Relaxed structures: HgZn2S2Se

In HgZn2S2Se, one S atom in 8 (next to 4 Zn) was replaced by P, Cl or As. All runs used one cell of 24 atoms, in which the atoms and the lattice relaxed.

HgZn2S2Se (R3m), relaxed in r2SCAN:
{"group": "R3m", "cell": {"a": 3.954, "c": 29.974}, "sites": [["Hg", "3a", 0, 0, 0.7711], ["S", "3a", 0, 0, 0.6874], ["S", "3a", 0, 0, 0.9189], ["Se", "3a", 0, 0, 0.4805], ["Zn", "3a", 0, 0, 0.5619], ["Zn", "3a", 0, 0, 0.9969]]}

HgZn2S2Se (R3m), relaxed in r2SCAN+rVV10:
{"group": "R3m", "cell": {"a": 3.931, "c": 29.887}, "sites": [["Hg", "3a", 0, 0, 0.7708], ["S", "3a", 0, 0, 0.6874], ["S", "3a", 0, 0, 0.919], ["Se", "3a", 0, 0, 0.4807], ["Zn", "3a", 0, 0, 0.5619], ["Zn", "3a", 0, 0, 0.9969]]}

P substituting for S (next to 4 Zn) in HgZn2S2Se (R3m), 1 in 8, spin-polarized, relaxed in r2SCAN:
{"group": "R3m", "cell": {"a": 7.862, "c": 30.263}, "sites": [["Hg", "3a", 0, 0, 0.2287], ["Hg", "9b", 0.0034, 0.5017, 0.2306], ["P", "3a", 0, 0, 0.0817], ["S", "3a", 0, 0, 0.3121], ["S", "9b", 0.0014, 0.5007, 0.3123], ["S", "9b", 0.1676, 0.3352, 0.4145], ["Se", "3a", 0, 0, 0.5182], ["Se", "9b", 0.0047, 0.5023, 0.5195], ["Zn", "3a", 0, 0, 0.0061], ["Zn", "3a", 0, 0, 0.4356], ["Zn", "9b", 0.1671, 0.3343, 0.3373], ["Zn", "9b", 0.1712, 0.3424, 0.7696]]}

P substituting for S (next to 4 Zn) in HgZn2S2Se (R3m), 1 in 8, spin-polarized, relaxed in PBEsol:
{"group": "R3m", "cell": {"a": 7.813, "c": 30.013}, "sites": [["Hg", "3a", 0, 0, 0.7715], ["Hg", "9b", 0.1682, 0.3364, 0.1028], ["P", "3a", 0, 0, 0.9182], ["S", "3a", 0, 0, 0.6881], ["S", "9b", 0.0019, 0.5009, 0.9187], ["S", "9b", 0.1672, 0.3345, 0.0211], ["Se", "3a", 0, 0, 0.4816], ["Se", "9b", 0.1691, 0.3381, 0.8138], ["Zn", "3a", 0, 0, 0.5644], ["Zn", "3a", 0, 0, 0.9942], ["Zn", "9b", 0.0008, 0.5004, 0.9963], ["Zn", "9b", 0.0081, 0.5041, 0.5637]]}

P substituting for S (next to 4 Zn) in HgZn2S2Se (R3m), 1 in 8, spin-polarized, relaxed in r2SCAN+rVV10:
{"group": "R3m", "cell": {"a": 7.815, "c": 30.174}, "sites": [["Hg", "3a", 0, 0, 0.7712], ["Hg", "9b", 0.1686, 0.3371, 0.1026], ["P", "3a", 0, 0, 0.9183], ["S", "3a", 0, 0, 0.688], ["S", "9b", 0.0021, 0.501, 0.9189], ["S", "9b", 0.1672, 0.3345, 0.0211], ["Se", "3a", 0, 0, 0.4821], ["Se", "9b", 0.1692, 0.3383, 0.814], ["Zn", "3a", 0, 0, 0.5644], ["Zn", "3a", 0, 0, 0.994], ["Zn", "9b", 0.0008, 0.5004, 0.9961], ["Zn", "9b", 0.0086, 0.5043, 0.5636]]}

Cl substituting for S (next to 4 Zn) in HgZn2S2Se (R3m), 1 in 8, relaxed in r2SCAN:
{"group": "R3m", "cell": {"a": 7.972, "c": 30.359}, "sites": [["Cl", "3a", 0, 0, 0.9204], ["Hg", "3a", 0, 0, 0.7689], ["Hg", "9b", 0.0025, 0.5013, 0.7719], ["S", "3a", 0, 0, 0.6856], ["S", "9b", 0.1668, 0.3337, 0.0204], ["S", "9b", 0.1679, 0.3358, 0.2531], ["Se", "3a", 0, 0, 0.4801], ["Se", "9b", 0.0043, 0.5021, 0.4808], ["Zn", "3a", 0, 0, 0.0032], ["Zn", "3a", 0, 0, 0.5597], ["Zn", "9b", 0.0002, 0.5001, 0.9976], ["Zn", "9b", 0.1839, 0.3678, 0.8925]]}

Cl substituting for S (next to 4 Zn) in HgZn2S2Se (R3m), 1 in 8, relaxed in PBEsol:
{"group": "R3m", "cell": {"a": 7.925, "c": 30.06}, "sites": [["Cl", "3a", 0, 0, 0.9199], ["Hg", "3a", 0, 0, 0.7693], ["Hg", "9b", 0.0026, 0.5013, 0.7717], ["S", "3a", 0, 0, 0.686], ["S", "9b", 0.1669, 0.3338, 0.0205], ["S", "9b", 0.1683, 0.3365, 0.2531], ["Se", "3a", 0, 0, 0.4795], ["Se", "9b", 0.0038, 0.5019, 0.4803], ["Zn", "3a", 0, 0, 0.0031], ["Zn", "3a", 0, 0, 0.5598], ["Zn", "9b", 0.1667, 0.3334, 0.3312], ["Zn", "9b", 0.1833, 0.3666, 0.8928]]}

Cl substituting for S (next to 4 Zn) in HgZn2S2Se (R3m), 1 in 8, relaxed in r2SCAN+rVV10:
{"group": "R3m", "cell": {"a": 7.915, "c": 30.278}, "sites": [["Cl", "3a", 0, 0, 0.9204], ["Hg", "3a", 0, 0, 0.7686], ["Hg", "9b", 0.0032, 0.5016, 0.7716], ["S", "3a", 0, 0, 0.6856], ["S", "9b", 0.1669, 0.3339, 0.0204], ["S", "9b", 0.1682, 0.3364, 0.2532], ["Se", "3a", 0, 0, 0.48], ["Se", "9b", 0.0048, 0.5024, 0.4811], ["Zn", "3a", 0, 0, 0.0031], ["Zn", "3a", 0, 0, 0.5595], ["Zn", "9b", 0.0001, 0.5001, 0.9976], ["Zn", "9b", 0.1831, 0.3662, 0.8927]]}

Cl substituting for S (next to 4 Zn) in HgZn2S2Se (R3m), 1 in 8, relaxed in HSE06:
{"group": "R3m", "cell": {"a": 8.05, "c": 30.273}, "sites": [["Cl", "3a", 0, 0, 0.0802], ["Hg", "3a", 0, 0, 0.2291], ["Hg", "9b", 0.1671, 0.3343, 0.561], ["S", "3a", 0, 0, 0.3132], ["S", "9b", 0.0003, 0.5001, 0.3125], ["S", "9b", 0.0023, 0.5011, 0.0806], ["Se", "3a", 0, 0, 0.521], ["Se", "9b", 0.1674, 0.3348, 0.8538], ["Zn", "3a", 0, 0, 0.4404], ["Zn", "3a", 0, 0, 0.9964], ["Zn", "9b", 0.0006, 0.5003, 0.0019], ["Zn", "9b", 0.0356, 0.5178, 0.4412]]}

As substituting for S (next to 4 Zn) in HgZn2S2Se (R3m), 1 in 8, spin-polarized, relaxed in r2SCAN:
{"group": "R3m", "cell": {"a": 7.898, "c": 30.3}, "sites": [["As", "3a", 0, 0, 0.082], ["Hg", "3a", 0, 0, 0.2279], ["Hg", "9b", 0.0059, 0.5029, 0.2304], ["S", "3a", 0, 0, 0.3118], ["S", "9b", 0.0027, 0.5014, 0.312], ["S", "9b", 0.1673, 0.3346, 0.4143], ["Se", "3a", 0, 0, 0.5179], ["Se", "9b", 0.0065, 0.5033, 0.5201], ["Zn", "3a", 0, 0, 0.0039], ["Zn", "3a", 0, 0, 0.4359], ["Zn", "9b", 0.0008, 0.5004, 0.4377], ["Zn", "9b", 0.167, 0.3341, 0.3369]]}

As substituting for S (next to 4 Zn) in HgZn2S2Se (R3m), 1 in 8, spin-polarized, relaxed in PBEsol:
{"group": "R3m", "cell": {"a": 7.849, "c": 30.052}, "sites": [["As", "3a", 0, 0, 0.9178], ["Hg", "3a", 0, 0, 0.7723], ["Hg", "9b", 0.1693, 0.3387, 0.1029], ["S", "3a", 0, 0, 0.6884], ["S", "9b", 0.0011, 0.5006, 0.919], ["S", "9b", 0.1679, 0.3359, 0.0213], ["Se", "3a", 0, 0, 0.4818], ["Se", "9b", 0.17, 0.3401, 0.8132], ["Zn", "3a", 0, 0, 0.5641], ["Zn", "3a", 0, 0, 0.9964], ["Zn", "9b", 0.0005, 0.5002, 0.9966], ["Zn", "9b", 0.1676, 0.3352, 0.8957]]}

As substituting for S (next to 4 Zn) in HgZn2S2Se (R3m), 1 in 8, spin-polarized, relaxed in r2SCAN+rVV10:
{"group": "R3m", "cell": {"a": 7.85, "c": 30.21}, "sites": [["As", "3a", 0, 0, 0.918], ["Hg", "3a", 0, 0, 0.772], ["Hg", "9b", 0.1698, 0.3397, 0.1027], ["S", "3a", 0, 0, 0.6883], ["S", "9b", 0.0014, 0.5007, 0.9191], ["S", "9b", 0.1679, 0.3358, 0.0213], ["Se", "3a", 0, 0, 0.4824], ["Se", "9b", 0.1701, 0.3402, 0.8134], ["Zn", "3a", 0, 0, 0.5642], ["Zn", "3a", 0, 0, 0.9962], ["Zn", "9b", 0.0005, 0.5003, 0.9964], ["Zn", "9b", 0.1673, 0.3345, 0.8955]]}
